Computed properties of Ag12Sn3Sb (Fmm2)

This crystal was built from Ag3Sn (Pmmn) by replacing 25% of the Sn by Sb in an ordered pattern.

How was it computed?
Structure relaxed by r2SCAN in the program VASP. Relaxed separately: PBEsol (VASP) and the machine-learned potential PET-OMat-S.

Computing times, on virtual CPUs of a shared Intel Xeon server
Method | k-points | One run
r2SCAN (VASP) | 5×5×5 | 3 min on 8 CPUs
PBEsol (VASP) | 5×5×5 | 2.4 min on 4 CPUs
PET-OMat-S | n/a | under 1 s on 1 CPU
One run is the wall time to compute the 16-atom cell from scratch, at fixed geometry with those k-points, plus any analysis of its bands, orbitals and charges, which differs between methods.

The density of states is a broadened average over interpolated bands, and can be 20% or more from the value at the Fermi level itself.

Where are the atoms?
The crystal is orthorhombic, Fmm2 (No. 42), with a = 9.646 Å, b = 12.047 Å, c = 10.460 Å. Its sites are Ag 8c (0, 0.2504, 0.1639), 8d (0.252, 0, 0.3383), 8c (0, 0.3737, 0.4173), 8c (0, 0.1258, 0.4202), 16e (0.252, 0.1256, 0.0806); Sb 4a (0, 0, 0.1641); Sn 4a (0, 0, 0.6659), 8b (1/4, 1/4, 0.3341).

What is known of its stability?
At 0 K, PET-OMat-S finds no imaginary vibration at the zone centre. In r2SCAN it is unstable against its elements.

What does the calculation predict?
Formation energy (eV/atom): r2SCAN gives 0.022, PBEsol gives −0.037, PET-OMat-S gives −0.015
Volume per atom (Å³): r2SCAN gives 18.99, PBEsol gives 18.27, PET-OMat-S gives 19.55
Bulk modulus (GPa): PET-OMat-S gives 74
Density of states within 0.4 eV of E_F (states/eV per atom): r2SCAN gives 0.25, PBEsol gives 0.25

It has no band gap in r2SCAN, and the states at the Fermi level are mainly Ag d, Sn p and Ag p.